Relaxed structures: KICl2

Films of KICl2 with (001) faces were cut to different thicknesses. Each has the bulk's composition, and bare surfaces. Indices refer to the conventional cell of the ordered crystal (C2/c). The in-plane lattice was held at the bulk's, and all atoms relaxed.

KICl2 (C2/c), relaxed in HSE06 (our DFT code):
{"group": "C2/c", "cell": {"a": 14.912, "b": 4.986, "c": 9.055, "beta": 108.2}, "sites": [["Cl", "8f", 0.1572, 0.236, 0.6269], ["I", "4a", 0, 0, 0], ["K", "4c", 0.25, 0.25, 0]]}

KICl2 (C2/c), relaxed in SG4 (VASP):
{"group": "C2/c", "cell": {"a": 14.541, "b": 5.027, "c": 9.15, "beta": 108.41}, "sites": [["Cl", "8f", 0.16, 0.2356, 0.6304], ["I", "4a", 0, 0, 0], ["K", "4c", 0.25, 0.25, 0]]}

KICl2 (C2/c), relaxed in r2SCAN+D3(BJ)-ATM+SOC (our DFT code):
{"group": "C2/c", "cell": {"a": 14.147, "b": 4.724, "c": 8.884, "beta": 102.1}, "sites": [["Cl", "8f", 0.154, 0.2485, 0.1472], ["I", "4a", 0, 0, 0], ["K", "4d", 0.25, 0.25, 0.5]]}

KICl2 (C2/c), relaxed in LDA (CP2K):
{"group": "C2/c", "cell": {"a": 13.693, "b": 4.58, "c": 8.854, "beta": 102.97}, "sites": [["Cl", "8f", 0.1598, 0.2521, 0.1522], ["I", "4a", 0, 0, 0], ["K", "4d", 0.25, 0.25, 0.5]]}

The (001) surface of KICl2 (C2/c), 4.3 Å film, relaxed in HSE06 (our DFT code):
4
Lattice="4.995 0 0 -2.4975 7.4628 0 0 0 15.3897" pbc="T T F"
Cl 3.845 3.356 6.702
I 0 1.302 7.695
K 1.249 5.033 7.695
Cl -1.348 6.71 8.688

The (001) surface of KICl2 (C2/c), 4.3 Å film, relaxed in PBEsol (our DFT code):
4
Lattice="4.856 0 0 -2.428 7.1207 0 0 0 15.3897" pbc="T T F"
Cl 3.712 3.222 6.549
I 0 1.242 7.695
K 1.214 4.802 7.695
Cl -1.284 6.383 8.841

The (001) surface of KICl2 (C2/c), 4.3 Å film, relaxed in r2SCAN (our DFT code):
4
Lattice="4.8607 0 0 -2.4303 7.1363 0 0 0 15.3897" pbc="T T F"
Cl 3.709 3.218 6.506
I 0 1.245 7.695
K 1.215 4.813 7.695
Cl -1.279 6.408 8.884

The (001) surface of KICl2 (C2/c), 4.3 Å film, relaxed in SG4 (VASP):
4
Lattice="5.0351 0 0 -2.5175 7.2816 0 0 0 15.3897" pbc="T T F"
Cl 3.895 3.29 6.632
I 0 1.27 7.695
K 1.259 4.911 7.695
Cl -1.377 6.532 8.758

The (001) surface of KICl2 (C2/c), 4.3 Å film, relaxed in r2SCAN+D3(BJ)-ATM+SOC (our DFT code):
4
Lattice="4.7231 0 0 -2.3616 7.072 0 0 0 15.3897" pbc="T T F"
Cl 3.596 3.181 6.43
I 0 1.234 7.695
K 1.181 4.77 7.695
Cl -1.234 6.359 8.96

The (001) surface of KICl2 (C2/c), 4.3 Å film, relaxed in LDA (CP2K):
4
Lattice="4.5836 0 0 -2.2918 6.8443 0 0 0 15.3897" pbc="T T F"
Cl 3.465 3.124 6.416
I 0 1.194 7.695
K 1.146 4.616 7.695
Cl -1.173 6.108 8.973

The (001) surface of KICl2 (C2/c), 8.7 Å film, relaxed in HSE06 (our DFT code):
8
Lattice="4.995 0 0 -2.4975 7.4628 0 0 0 19.7162" pbc="T T F"
Cl 3.845 3.302 6.598
I -0.032 1.291 7.601
K 1.271 4.801 7.909
Cl -1.337 6.694 8.651
Cl 1.16 4.674 11.065
K -1.227 6.567 11.807
I -0.032 2.614 12.116
Cl 3.845 0.604 13.118

The (001) surface of KICl2 (C2/c), 8.7 Å film, relaxed in PBEsol (our DFT code):
8
Lattice="4.856 0 0 -2.428 7.1207 0 0 0 19.7162" pbc="T T F"
Cl 3.703 3.199 6.462
I -0.034 1.252 7.619
K 1.234 4.64 7.819
Cl -1.261 6.403 8.789
Cl 1.167 4.444 10.927
K -1.194 6.207 11.897
I -0.034 2.474 12.098
Cl 3.703 0.527 13.254

The (001) surface of KICl2 (C2/c), 8.7 Å film, relaxed in r2SCAN (our DFT code):
8
Lattice="4.8607 0 0 -2.4303 7.1363 0 0 0 19.7162" pbc="T T F"
Cl 3.703 3.274 6.41
I -0.033 1.339 7.61
K 1.231 4.767 7.775
Cl -1.255 6.507 8.828
Cl 1.175 4.364 10.888
K -1.199 6.104 11.941
I -0.033 2.395 12.106
Cl 3.703 0.461 13.306

The (001) surface of KICl2 (C2/c), 8.7 Å film, relaxed in SG4 (VASP):
8
Lattice="5.0351 0 0 -2.5175 7.2816 0 0 0 19.7162" pbc="T T F"
Cl 3.888 3.189 6.507
I -0.033 1.201 7.574
K 1.285 4.614 7.87
Cl -1.363 6.474 8.685
Cl 1.155 4.618 11.031
K -1.233 6.478 11.846
I -0.033 2.61 12.142
Cl 3.888 0.622 13.21

The (001) surface of KICl2 (C2/c), 8.7 Å film, relaxed in r2SCAN+D3(BJ)-ATM+SOC (our DFT code):
8
Lattice="4.7231 0 0 -2.3616 7.072 0 0 0 19.7162" pbc="T T F"
Cl 3.584 3.307 6.358
I -0.035 1.401 7.637
K 1.197 4.822 7.743
Cl -1.203 6.528 8.91
Cl 1.159 4.245 10.806
K -1.165 5.951 11.974
I -0.035 2.3 12.079
Cl 3.584 0.394 13.358

The (001) surface of KICl2 (C2/c), 8.7 Å film, relaxed in LDA (CP2K):
8
Lattice="4.5836 0 0 -2.2918 6.8443 0 0 0 19.7162" pbc="T T F"
Cl 3.46 3.228 6.392
I -0.034 1.341 7.716
K 1.159 4.677 7.733
Cl -1.147 6.256 8.993
Cl 1.144 4.17 10.723
I -0.034 2.241 12
K -1.132 5.749 11.983
Cl 3.46 0.354 13.324

The (001) surface of KICl2 (C2/c), 13.0 Å film, relaxed in HSE06 (our DFT code):
12
Lattice="4.995 0 0 -2.4975 7.4628 0 0 0 24.0426" pbc="T T F"
Cl 3.862 3.23 6.634
I -0.02 1.226 7.685
K 1.277 4.809 7.848
Cl -1.345 6.649 8.774
Cl 1.203 4.602 10.995
I 0 2.604 12.021
K -1.249 6.335 12.021
Cl 3.792 0.605 13.048
Cl -1.153 6.021 15.268
K 3.718 0.398 16.194
I 0.02 3.981 16.358
Cl 1.133 1.977 17.409

The (001) surface of KICl2 (C2/c), 13.0 Å film, relaxed in PBEsol (our DFT code):
12
Lattice="4.856 0 0 -2.428 7.1207 0 0 0 24.0426" pbc="T T F"
Cl 3.711 3.217 6.49
I -0.028 1.278 7.678
K 1.232 4.722 7.768
Cl -1.271 6.435 8.866
Cl 1.199 4.413 10.858
I 0 2.484 12.021
K -1.214 6.045 12.021
Cl 3.657 0.555 13.185
Cl -1.157 5.654 15.177
K 3.624 0.246 16.275
I 0.028 3.69 16.364
Cl 1.145 1.751 17.553

The (001) surface of KICl2 (C2/c), 13.0 Å film, relaxed in r2SCAN (our DFT code):
12
Lattice="4.8607 0 0 -2.4303 7.1363 0 0 0 24.0426" pbc="T T F"
Cl 3.711 3.261 6.389
I -0.025 1.331 7.613
K 1.233 4.795 7.703
Cl -1.261 6.508 8.847
Cl 1.205 4.411 10.814
I 0 2.49 12.021
K -1.215 6.058 12.021
Cl 3.655 0.568 13.229
Cl -1.169 5.607 15.195
K 3.628 0.184 16.339
I 0.025 3.649 16.429
Cl 1.15 1.718 17.654

The (001) surface of KICl2 (C2/c), 13.0 Å film, relaxed in SG4 (VASP):
12
Lattice="5.0351 0 0 -2.5175 7.2816 0 0 0 24.0426" pbc="T T F"
Cl 3.918 3.161 6.511
I -0.014 1.181 7.628
K 1.301 4.657 7.787
Cl -1.371 6.465 8.772
Cl 1.201 4.507 10.939
I 0 2.54 12.021
K -1.259 6.181 12.021
Cl 3.834 0.574 13.103
Cl -1.147 5.897 15.271
K 3.734 0.424 16.256
I 0.014 3.9 16.415
Cl 1.117 1.92 17.531

The (001) surface of KICl2 (C2/c), 13.0 Å film, relaxed in r2SCAN+D3(BJ)-ATM+SOC (our DFT code):
12
Lattice="4.7231 0 0 -2.3616 7.072 0 0 0 24.0426" pbc="T T F"
Cl -1.134 3.482 6.376
I -0.029 1.577 7.666
K 1.194 5.037 7.708
Cl -1.209 6.704 8.943
Cl 1.181 4.371 10.753
I 0 2.467 12.021
K -1.181 6.003 12.021
Cl 3.542 0.563 13.29
Cl -1.153 5.302 15.099
K 1.168 6.97 16.335
I 0.029 3.357 16.376
Cl 1.134 1.453 17.667

The (001) surface of KICl2 (C2/c), 13.0 Å film, relaxed in LDA (CP2K):
12
Lattice="4.5836 0 0 -2.2918 6.8443 0 0 0 24.0426" pbc="T T F"
Cl 3.441 3.341 6.417
I -0.051 1.458 7.748
K 1.138 4.812 7.729
Cl -1.171 6.371 9.021
Cl 1.16 4.273 10.713
I 0 2.388 12.021
K -1.146 5.81 12.021
Cl 3.424 0.502 13.329
Cl -1.121 5.249 15.021
I 0.051 3.318 16.295
K 1.153 6.808 16.314
Cl 1.143 1.434 17.625

The (001) surface of KICl2 (C2/c), 17.3 Å film, relaxed in HSE06 (our DFT code):
16
Lattice="4.995 0 0 -2.4975 7.4628 0 0 0 28.3691" pbc="T T F"
Cl 3.851 3.233 6.671
I -0.027 1.229 7.711
K 1.272 4.796 7.904
Cl -1.342 6.648 8.789
Cl 1.186 4.589 11.045
K -1.245 6.386 11.998
I -0.008 2.588 12.101
Cl 3.806 0.6 13.161
Cl -1.189 5.909 15.208
I -0.008 3.921 16.268
K 3.75 0.122 16.371
Cl 1.186 1.92 17.324
Cl 1.155 7.324 19.58
K 1.272 1.713 20.465
I -0.027 5.279 20.658
Cl 3.851 3.276 21.698

The (001) surface of KICl2 (C2/c), 17.3 Å film, relaxed in PBEsol (our DFT code):
16
Lattice="4.856 0 0 -2.428 7.1207 0 0 0 28.3691" pbc="T T F"
Cl 3.703 3.216 6.483
I -0.035 1.275 7.663
K 1.226 4.704 7.783
Cl -1.274 6.43 8.845
Cl 1.194 4.425 10.879
K -1.205 6.102 11.99
I 0.001 2.499 12.066
Cl 3.674 0.573 13.246
Cl -1.182 5.637 15.123
I 0.001 3.712 16.303
K 3.651 0.109 16.379
Cl 1.194 1.785 17.49
Cl 1.154 6.901 19.524
K 1.226 1.507 20.586
I -0.035 4.935 20.706
Cl 3.703 2.995 21.886

The (001) surface of KICl2 (C2/c), 17.3 Å film, relaxed in r2SCAN (our DFT code):
16
Lattice="4.8607 0 0 -2.4303 7.1363 0 0 0 28.3691" pbc="T T F"
Cl 3.706 3.287 6.346
I -0.03 1.355 7.563
K 1.229 4.808 7.675
Cl -1.263 6.529 8.791
Cl 1.196 4.433 10.793
I -0.004 2.513 12.021
K -1.211 6.115 11.959
Cl 3.668 0.597 13.246
Cl -1.193 5.627 15.123
I -0.004 3.711 16.348
K 3.65 0.109 16.41
Cl 1.196 1.791 17.576
Cl 1.167 6.831 19.578
K 1.229 1.416 20.695
I -0.03 4.869 20.806
Cl 3.706 2.937 22.023

The (001) surface of KICl2 (C2/c), 17.3 Å film, relaxed in SG4 (VASP):
16
Lattice="5.0351 0 0 -2.5175 7.2816 0 0 0 28.3691" pbc="T T F"
Cl 3.909 3.086 6.491
I -0.024 1.104 7.6
K 1.297 4.557 7.792
Cl -1.376 6.386 8.738
Cl 1.174 4.463 10.945
K -1.263 6.202 11.963
I -0.012 2.501 12.067
Cl 3.847 0.543 13.182
Cl -1.188 5.808 15.187
I -0.012 3.85 16.302
K 3.772 0.149 16.406
Cl 1.174 1.887 17.424
Cl 1.141 7.246 19.631
K 1.297 1.794 20.577
I -0.024 5.247 20.769
Cl -1.126 3.264 21.878

The (001) surface of KICl2 (C2/c), 17.3 Å film, relaxed in r2SCAN+D3(BJ)-ATM+SOC (our DFT code):
16
Lattice="4.7231 0 0 -2.3616 7.072 0 0 0 28.3691" pbc="T T F"
Cl -1.147 3.625 6.361
I -0.042 1.72 7.648
K 1.184 5.171 7.703
Cl -1.218 6.847 8.921
Cl 1.187 4.516 10.751
I 0.007 2.612 12.029
K -1.167 6.17 11.994
Cl 3.558 0.71 13.304
Cl -1.165 5.458 15.065
I 0.007 3.556 16.34
K 1.194 7.07 16.375
Cl 1.187 1.652 17.618
Cl 1.144 6.393 19.448
K 1.184 0.997 20.666
I -0.042 4.448 20.721
Cl 3.576 2.543 22.008

The (001) surface of KICl2 (C2/c), 17.3 Å film, relaxed in LDA (CP2K):
16
Lattice="4.5836 0 0 -2.2918 6.8443 0 0 0 28.3691" pbc="T T F"
Cl 3.441 3.406 6.418
I -0.05 1.523 7.748
K 1.14 4.875 7.733
Cl -1.167 6.437 9.019
Cl 1.177 4.352 10.719
I 0.016 2.468 12.031
K -1.127 5.896 12.018
Cl 3.443 0.585 13.341
Cl -1.14 5.385 15.028
I 0.016 3.501 16.338
K 3.457 0.074 16.351
Cl 1.177 1.617 17.65
Cl 1.125 6.377 19.35
K 1.14 1.095 20.637
I -0.05 4.446 20.622
Cl 3.441 2.563 21.951
